Relaxed structures: BaSnZr2O6

Biaxial strain was applied to BaSnZr2O6 in the (010) plane. Positive strain is tensile. Indices refer to the conventional cell of the ordered crystal (Pmm2). The atoms and the rest of the lattice relaxed, so that the only stress is the imposed one.

BaSnZr2O6 (Pmm2), -1.2% biaxial strain in the (010) plane, relaxed in PBE (Quantum ESPRESSO):
{"group": "Pmm2", "cell": {"a": 4.148, "b": 8.473, "c": 4.226}, "sites": [["Ba", "1a", 0, 0, 0.9461], ["O", "1c", 0.5, 0, 0.4714], ["O", "1d", 0.5, 0.5, 0.5328], ["O", "2g", 0, 0.2658, 0.5067], ["O", "2h", 0.5, 0.2315, 0.9744], ["Sn", "1b", 0, 0.5, 0.8182], ["Zr", "2h", 0.5, 0.2499, 0.4445]]}

BaSnZr2O6 (Pmm2), -2.4% biaxial strain in the (010) plane, relaxed in PBE (Quantum ESPRESSO):
{"group": "Pmm2", "cell": {"a": 4.098, "b": 8.553, "c": 4.175}, "sites": [["Ba", "1a", 0, 0, 0.9476], ["O", "1c", 0.5, 0, 0.4673], ["O", "1d", 0.5, 0.5, 0.5309], ["O", "2g", 0, 0.2678, 0.5083], ["O", "2h", 0.5, 0.2298, 0.9711], ["Sn", "1b", 0, 0.5, 0.8221], ["Zr", "2h", 0.5, 0.2498, 0.4465]]}

BaSnZr2O6 (Pmm2), -3.6% biaxial strain in the (010) plane, relaxed in PBE (Quantum ESPRESSO):
{"group": "Pmm2", "cell": {"a": 4.048, "b": 8.644, "c": 4.124}, "sites": [["Ba", "1a", 0, 0, 0.948], ["O", "1c", 0.5, 0, 0.464], ["O", "1d", 0.5, 0.5, 0.5298], ["O", "2g", 0, 0.2709, 0.5102], ["O", "2h", 0.5, 0.2271, 0.9684], ["Sn", "1b", 0, 0.5, 0.8254], ["Zr", "2h", 0.5, 0.2498, 0.4476]]}

BaSnZr2O6 (Pmm2), -3.6% biaxial strain in the (010) plane, other dimensions held, relaxed in PBE (Quantum ESPRESSO):
{"group": "Pmm2", "cell": {"a": 4.048, "b": 8.401, "c": 4.124}, "sites": [["Ba", "1a", 0, 0, 0.9463], ["O", "1c", 0.5, 0, 0.4637], ["O", "1d", 0.5, 0.5, 0.537], ["O", "2g", 0, 0.2692, 0.5096], ["O", "2h", 0.5, 0.2304, 0.9654], ["Sn", "1b", 0, 0.5, 0.8358], ["Zr", "2h", 0.5, 0.2511, 0.4433]]}
